Relaxed structures: Cu3SbS4

Biaxial strain was applied to Cu3SbS4 in the (100) plane. Positive strain is tensile. The atoms and the rest of the lattice relaxed, so that the only stress is the imposed one.

Cu3SbS4 (I-42m), relaxed in AM05 (VASP):
{"group": "I-42m", "cell": {"a": 5.349, "c": 10.668}, "sites": [["Cu", "2b", 0, 0, 0.5], ["Cu", "4d", 0, 0.5, 0.25], ["S", "8i", 0.2347, 0.2347, 0.3669], ["Sb", "2a", 0, 0, 0]]}

Cu3SbS4 (I-42m), -3% biaxial strain in the (100) plane, relaxed in r2SCAN (VASP):
{"group": "I222", "cell": {"a": 5.21, "b": 5.577, "c": 10.417}, "sites": [["Cu", "2c", 0, 0, 0.5], ["Cu", "4j", 0, 0.5, 0.2472], ["S", "8k", 0.2356, 0.2405, 0.6323], ["Sb", "2a", 0, 0, 0]]}

Cu3SbS4 (I-42m), -3% biaxial strain in the (100) plane, relaxed in PBEsol (GPAW):
{"group": "I222", "cell": {"a": 5.189, "b": 5.566, "c": 10.344}, "sites": [["Cu", "2c", 0, 0, 0.5], ["Cu", "4j", 0, 0.5, 0.248], ["S", "8k", 0.2324, 0.2369, 0.6337], ["Sb", "2a", 0, 0, 0]]}

Cu3SbS4 (I-42m), -3% biaxial strain in the (100) plane, relaxed in LDA (CP2K):
{"group": "I222", "cell": {"a": 5.15, "b": 5.52, "c": 10.247}, "sites": [["Cu", "2c", 0, 0, 0.5], ["Cu", "4j", 0, 0.5, 0.2487], ["S", "8k", 0.2299, 0.2338, 0.6348], ["Sb", "2a", 0, 0, 0]]}

Cu3SbS4 (I-42m), -1.5% biaxial strain in the (100) plane, relaxed in r2SCAN (VASP):
{"group": "I222", "cell": {"a": 5.291, "b": 5.473, "c": 10.578}, "sites": [["Cu", "2c", 0, 0, 0.5], ["Cu", "4j", 0, 0.5, 0.249], ["S", "8k", 0.2373, 0.2393, 0.6319], ["Sb", "2a", 0, 0, 0]]}

Cu3SbS4 (I-42m), -1.5% biaxial strain in the (100) plane, relaxed in PBEsol (GPAW):
{"group": "I222", "cell": {"a": 5.269, "b": 5.457, "c": 10.504}, "sites": [["Cu", "2c", 0, 0, 0.5], ["Cu", "4j", 0, 0.5, 0.2493], ["S", "8k", 0.2338, 0.2357, 0.6334], ["Sb", "2a", 0, 0, 0]]}

Cu3SbS4 (I-42m), -1.5% biaxial strain in the (100) plane, relaxed in LDA (CP2K):
{"group": "I222", "cell": {"a": 5.229, "b": 5.413, "c": 10.405}, "sites": [["Cu", "2c", 0, 0, 0.5], ["Cu", "4j", 0, 0.5, 0.2494], ["S", "8k", 0.2309, 0.2328, 0.6346], ["Sb", "2a", 0, 0, 0]]}

Cu3SbS4 (I-42m), +1.5% biaxial strain in the (100) plane, relaxed in r2SCAN (VASP):
{"group": "I222", "cell": {"a": 5.268, "b": 5.452, "c": 10.9}, "sites": [["Cu", "2c", 0, 0, 0.5], ["Cu", "4j", 0, 0.5, 0.2491], ["S", "8k", 0.2374, 0.2394, 0.3687], ["Sb", "2a", 0, 0, 0]]}

Cu3SbS4 (I-42m), +1.5% biaxial strain in the (100) plane, relaxed in PBEsol (GPAW):
{"group": "I222", "cell": {"a": 5.242, "b": 5.43, "c": 10.824}, "sites": [["Cu", "2c", 0, 0, 0.5], ["Cu", "4j", 0, 0.5, 0.2492], ["S", "8k", 0.2337, 0.2357, 0.3672], ["Sb", "2a", 0, 0, 0]]}

Cu3SbS4 (I-42m), +1.5% biaxial strain in the (100) plane, relaxed in LDA (CP2K):
{"group": "I222", "cell": {"a": 5.205, "b": 5.388, "c": 10.722}, "sites": [["Cu", "2c", 0, 0, 0.5], ["Cu", "4j", 0, 0.5, 0.2495], ["S", "8k", 0.2307, 0.2325, 0.3659], ["Sb", "2a", 0, 0, 0]]}

Cu3SbS4 (I-42m), +3% biaxial strain in the (100) plane, relaxed in r2SCAN (VASP):
{"group": "I222", "cell": {"a": 5.165, "b": 5.533, "c": 11.061}, "sites": [["Cu", "2c", 0, 0, 0.5], ["Cu", "4j", 0, 0.5, 0.2483], ["S", "8k", 0.2364, 0.2402, 0.369], ["Sb", "2a", 0, 0, 0]]}

Cu3SbS4 (I-42m), +3% biaxial strain in the (100) plane, relaxed in PBEsol (GPAW):
{"group": "I222", "cell": {"a": 5.135, "b": 5.51, "c": 10.984}, "sites": [["Cu", "2c", 0, 0, 0.5], ["Cu", "4j", 0, 0.5, 0.2488], ["S", "8k", 0.2327, 0.2364, 0.3674], ["Sb", "2a", 0, 0, 0]]}

Cu3SbS4 (I-42m), +3% biaxial strain in the (100) plane, relaxed in AM05 (VASP):
{"group": "I222", "cell": {"a": 5.143, "b": 5.508, "c": 10.991}, "sites": [["Cu", "2c", 0, 0, 0.5], ["Cu", "4j", 0, 0.5, 0.2488], ["S", "8k", 0.2329, 0.2363, 0.3674], ["Sb", "2a", 0, 0, 0]]}

Cu3SbS4 (I-42m), +3% biaxial strain in the (100) plane, relaxed in LDA (CP2K):
{"group": "I222", "cell": {"a": 5.102, "b": 5.468, "c": 10.881}, "sites": [["Cu", "2c", 0, 0, 0.5], ["Cu", "4j", 0, 0.5, 0.2492], ["S", "8k", 0.2297, 0.233, 0.366], ["Sb", "2a", 0, 0, 0]]}

Cu3SbS4 (I-42m), +3% biaxial strain in the (100) plane, other dimensions held, relaxed in r2SCAN (VASP):
{"group": "I222", "cell": {"a": 5.372, "b": 5.533, "c": 11.061}, "sites": [["Cu", "2c", 0, 0, 0.5], ["Cu", "4j", 0, 0.5, 0.2492], ["S", "8k", 0.2386, 0.2403, 0.3691], ["Sb", "2a", 0, 0, 0]]}

Cu3SbS4 (I-42m), +3% biaxial strain in the (100) plane, other dimensions held, relaxed in PBEsol (GPAW):
{"group": "I222", "cell": {"a": 5.349, "b": 5.51, "c": 10.984}, "sites": [["Cu", "2c", 0, 0, 0.5], ["Cu", "4j", 0, 0.5, 0.2496], ["S", "8k", 0.2344, 0.2358, 0.3673], ["Sb", "2a", 0, 0, 0]]}

Cu3SbS4 (I-42m), +3% biaxial strain in the (100) plane, other dimensions held, relaxed in LDA (CP2K):
{"group": "I222", "cell": {"a": 5.309, "b": 5.468, "c": 10.881}, "sites": [["Cu", "2c", 0, 0, 0.5], ["Cu", "4j", 0, 0.5, 0.2497], ["S", "8k", 0.2309, 0.2322, 0.3659], ["Sb", "2a", 0, 0, 0]]}
